Relaxed structures: In2BSbAs2

A uniaxial stress strained In2BSbAs2 along [100]. Positive strain is tensile. Indices refer to the conventional cell of the ordered crystal (Imm2). On the tetragonal axes of the simpler crystal in which Sb and As aren't told apart, [100] is of the type <100>. The atoms and the rest of the lattice relaxed, so that the only stress is the imposed one.

In2BSbAs2 (Imm2), -1% uniaxial strain along [100], relaxed in r2SCAN (VASP):
{"group": "Imm2", "cell": {"a": 3.998, "b": 4.076, "c": 18.291}, "sites": [["As", "2a", 0, 0, 0.6638], ["As", "2a", 0, 0, 0.9832], ["B", "2b", 0, 0.5, 0.4228], ["In", "2b", 0, 0.5, 0.073], ["In", "2b", 0, 0.5, 0.7512], ["Sb", "2a", 0, 0, 0.3561]]}

In2BSbAs2 (Imm2), -1% uniaxial strain along [100], relaxed in PBEsol (VASP):
{"group": "Imm2", "cell": {"a": 3.95, "b": 4.069, "c": 18.265}, "sites": [["As", "2b", 0, 0.5, 0.6639], ["As", "2b", 0, 0.5, 0.9822], ["B", "2a", 0, 0, 0.4234], ["In", "2a", 0, 0, 0.0719], ["In", "2a", 0, 0, 0.751], ["Sb", "2b", 0, 0.5, 0.3577]]}

In2BSbAs2 (Imm2), -0.5% uniaxial strain along [100], relaxed in r2SCAN (VASP):
{"group": "Imm2", "cell": {"a": 4.018, "b": 4.074, "c": 18.256}, "sites": [["As", "2a", 0, 0, 0.6636], ["As", "2a", 0, 0, 0.9832], ["B", "2b", 0, 0.5, 0.4227], ["In", "2b", 0, 0.5, 0.0731], ["In", "2b", 0, 0.5, 0.7514], ["Sb", "2a", 0, 0, 0.356]]}

In2BSbAs2 (Imm2), -0.5% uniaxial strain along [100], relaxed in PBEsol (VASP):
{"group": "Imm2", "cell": {"a": 3.97, "b": 4.064, "c": 18.227}, "sites": [["As", "2b", 0, 0.5, 0.6638], ["As", "2b", 0, 0.5, 0.9821], ["B", "2a", 0, 0, 0.4234], ["In", "2a", 0, 0, 0.0721], ["In", "2a", 0, 0, 0.7512], ["Sb", "2b", 0, 0.5, 0.3574]]}

In2BSbAs2 (Imm2), +0.5% uniaxial strain along [100], relaxed in r2SCAN (VASP):
{"group": "Imm2", "cell": {"a": 4.059, "b": 4.07, "c": 18.187}, "sites": [["As", "2a", 0, 0, 0.6634], ["As", "2a", 0, 0, 0.9831], ["B", "2b", 0, 0.5, 0.4226], ["In", "2b", 0, 0.5, 0.0735], ["In", "2b", 0, 0.5, 0.7517], ["Sb", "2a", 0, 0, 0.3557]]}

In2BSbAs2 (Imm2), +0.5% uniaxial strain along [100], relaxed in PBEsol (VASP):
{"group": "Imm2", "cell": {"a": 4.01, "b": 4.057, "c": 18.15}, "sites": [["As", "2b", 0, 0.5, 0.6635], ["As", "2b", 0, 0.5, 0.9819], ["B", "2a", 0, 0, 0.4233], ["In", "2a", 0, 0, 0.0725], ["In", "2a", 0, 0, 0.7517], ["Sb", "2b", 0, 0.5, 0.3571]]}

In2BSbAs2 (Imm2), +1% uniaxial strain along [100], relaxed in r2SCAN (VASP):
{"group": "Imm2", "cell": {"a": 4.068, "b": 4.079, "c": 18.151}, "sites": [["As", "2a", 0, 0, 0.017], ["As", "2a", 0, 0, 0.3367], ["B", "2b", 0, 0.5, 0.0774], ["In", "2b", 0, 0.5, 0.4263], ["In", "2b", 0, 0.5, 0.7481], ["Sb", "2a", 0, 0, 0.6444]]}

In2BSbAs2 (Imm2), +1% uniaxial strain along [100], relaxed in PBEsol (VASP):
{"group": "Imm2", "cell": {"a": 4.03, "b": 4.054, "c": 18.112}, "sites": [["As", "2b", 0, 0.5, 0.6634], ["As", "2b", 0, 0.5, 0.9819], ["B", "2a", 0, 0, 0.4232], ["In", "2a", 0, 0, 0.0727], ["In", "2a", 0, 0, 0.7518], ["Sb", "2b", 0, 0.5, 0.3569]]}

In2BSbAs2 (Imm2), +1% uniaxial strain along [100], other dimensions held, relaxed in r2SCAN (VASP):
{"group": "Imm2", "cell": {"a": 4.071, "b": 4.079, "c": 18.218}, "sites": [["As", "2a", 0, 0, 0.0169], ["As", "2a", 0, 0, 0.3367], ["B", "2b", 0, 0.5, 0.0775], ["In", "2b", 0, 0.5, 0.4263], ["In", "2b", 0, 0.5, 0.7482], ["Sb", "2a", 0, 0, 0.6445]]}

In2BSbAs2 (Imm2), +1% uniaxial strain along [100], other dimensions held, relaxed in PBEsol (VASP):
{"group": "Imm2", "cell": {"a": 4.03, "b": 4.06, "c": 18.188}, "sites": [["As", "2b", 0, 0.5, 0.6634], ["As", "2b", 0, 0.5, 0.982], ["B", "2a", 0, 0, 0.4232], ["In", "2a", 0, 0, 0.0727], ["In", "2a", 0, 0, 0.7518], ["Sb", "2b", 0, 0.5, 0.3569]]}
